Relaxed structures: KNbO3

In KNbO3, every K atom was replaced by Na or Rb. Each began in the structure of KNbO3, and the atoms and the lattice relaxed within its symmetry.

RbNbO3 (Amm2), held on the lattice of KNbO3, relaxed in PBEsol (VASP):
{"group": "Amm2", "cell": {"a": 3.963, "b": 5.681, "c": 5.698}, "sites": [["Nb", "2a", 0, 0, 0.0012], ["O", "2b", 0.5, 0, 0.0306], ["O", "4d", 0, 0.2473, 0.7799], ["Rb", "2b", 0.5, 0, 0.5164]]}
